Relaxed structures: CsZn2BO3Cl2

In CsZn2BO3Cl2, a fraction x of the Zn atoms was replaced by Cd. Every composition used one cell of 9 atoms with 2 of these sites, and the atoms and the lattice relaxed.

CsZn2BO3Cl2 (R32), relaxed in r2SCANh (VASP):
{"group": "R32", "cell": {"a": 4.997, "c": 28.872}, "sites": [["B", "3b", 0, 0, 0.5], ["Cl", "6c", 0, 0, 0.2686], ["Cs", "3a", 0, 0, 0], ["O", "9e", 0, 0.275, 0.5], ["Zn", "6c", 0, 0, 0.1902]]}

CsZn2BO3Cl2 (R32), relaxed in PBEsol+D3 (SIESTA):
{"group": "R32", "cell": {"a": 5.018, "c": 27.24}, "sites": [["B", "3b", 0, 0, 0.5], ["Cl", "6c", 0, 0, 0.2739], ["Cs", "3a", 0, 0, 0], ["O", "9e", 0, 0.2767, 0.5], ["Zn", "6c", 0, 0, 0.1914]]}

CsZnCdBO3Cl2 (R3), relaxed in mBEEF (VASP):
{"group": "R3", "cell": {"a": 5.151, "c": 29.816}, "sites": [["B", "3a", 0, 0, 0.503], ["Cd", "3a", 0, 0, 0.8062], ["Cl", "3a", 0, 0, 0.2702], ["Cl", "3a", 0, 0, 0.7234], ["Cs", "3a", 0, 0, 0.9961], ["O", "9b", 0.082, 0.3866, 0.169], ["Zn", "3a", 0, 0, 0.1942]]}

CsZnCdBO3Cl2 (R3), relaxed in r2SCANh (VASP):
{"group": "R3", "cell": {"a": 5.143, "c": 29.432}, "sites": [["B", "3a", 0, 0, 0.5029], ["Cd", "3a", 0, 0, 0.807], ["Cl", "3a", 0, 0, 0.2702], ["Cl", "3a", 0, 0, 0.7233], ["Cs", "3a", 0, 0, 0.9964], ["O", "9b", 0.0825, 0.3855, 0.1689], ["Zn", "3a", 0, 0, 0.1934]]}

CsZnCdBO3Cl2 (R3), relaxed in PBEsol+D3 (SIESTA):
{"group": "R3", "cell": {"a": 5.16, "c": 27.712}, "sites": [["B", "3a", 0, 0, 0.497], ["Cd", "3a", 0, 0, 0.1945], ["Cl", "3a", 0, 0, 0.2822], ["Cl", "3a", 0, 0, 0.7239], ["Cs", "3a", 0, 0, 0.0041], ["O", "9b", 0.0296, 0.283, 0.4978], ["Zn", "3a", 0, 0, 0.805]]}

CsCd2BO3Cl2 (R32), relaxed in r2SCAN (VASP):
{"group": "R32", "cell": {"a": 5.308, "c": 30.0}, "sites": [["B", "3b", 0, 0, 0.5], ["Cd", "6c", 0, 0, 0.1963], ["Cl", "6c", 0, 0, 0.2784], ["Cs", "3a", 0, 0, 0], ["O", "9e", 0, 0.2597, 0.5]]}

CsCd2BO3Cl2 (R32), relaxed in mBEEF (VASP):
{"group": "R32", "cell": {"a": 5.308, "c": 30.426}, "sites": [["B", "3b", 0, 0, 0.5], ["Cd", "6c", 0, 0, 0.1964], ["Cl", "6c", 0, 0, 0.2776], ["Cs", "3a", 0, 0, 0], ["O", "9e", 0, 0.2591, 0.5]]}

CsCd2BO3Cl2 (R32), relaxed in r2SCANh (VASP):
{"group": "R32", "cell": {"a": 5.292, "c": 30.048}, "sites": [["B", "3b", 0, 0, 0.5], ["Cd", "6c", 0, 0, 0.1963], ["Cl", "6c", 0, 0, 0.2782], ["Cs", "3a", 0, 0, 0], ["O", "9e", 0, 0.2599, 0.5]]}

CsCd2BO3Cl2 (R32), relaxed in PBEsol+D3 (SIESTA):
{"group": "R32", "cell": {"a": 5.313, "c": 27.935}, "sites": [["B", "3b", 0, 0, 0.5], ["Cd", "6c", 0, 0, 0.198], ["Cl", "6c", 0, 0, 0.285], ["Cs", "3a", 0, 0, 0], ["O", "9e", 0, 0.2618, 0.5]]}
